Computed properties of MgIrO4 (P21/c)

The starting structure is a calculated one from the Open Quantum Materials Database.

How was it computed?
VASP relaxed the cell in r2SCAN, with PBE PAW potentials (O, Mg, Ir), a 520 eV cutoff, Gaussian smearing of 0.1 eV. A copy was also relaxed with PBEsol (VASP) and the machine-learned potential MACE-MPA-0.

Computing times, on virtual CPUs of a shared Intel Xeon server
Method | k-points | One run
r2SCAN (VASP) | 6×7×6 | not given
r2SCAN (GPAW) | 6×7×6 | 5.9 min on 8 CPUs
PBEsol (VASP) | 6×7×6 | not given
MACE-MPA-0 | n/a | under 1 s on 1 CPU
One run is the wall time to compute the 12-atom cell from scratch, at fixed geometry with those k-points, plus any analysis of its bands, orbitals and charges, which differs between methods.

The density of states is a broadened average over interpolated bands, and can be 20% or more from the value at the Fermi level itself.

What does the calculation predict?
Property | r2SCAN | PBEsol | MACE-MPA-0
Formation energy (eV/atom) | −1.437 | −1.387 | −1.471
Volume per atom (Å³) | 10.79 | 10.78 | 11.17
Bulk modulus (GPa) | n/a | n/a | 140
Density of states within 0.4 eV of E_F (states/eV per atom) | 0.64 | 0.66 | n/a
Highest phonon at Γ (cm⁻¹) | n/a | 734 | 649

It has no band gap in r2SCAN, and the states at the Fermi level are mainly Ir d and O p.

What is known of its stability?
At 0 K, PBEsol finds no imaginary vibration at the zone centre.

Where are the atoms?
data_MgIrO4
_symmetry_space_group_name_H-M 'P21/c'
_symmetry_Int_Tables_number 14
_cell_length_a 5.567
_cell_length_b 4.647
_cell_length_c 5.408
_cell_angle_alpha 90
_cell_angle_beta 112.23
_cell_angle_gamma 90
loop_
_atom_site_label
_atom_site_fract_x
_atom_site_fract_y
_atom_site_fract_z
O1 0.1743 0.1851 0.3725
O2 0.6429 0.2967 0.3445
Mg1 0 0 0
Ir1 0.5 0 0.5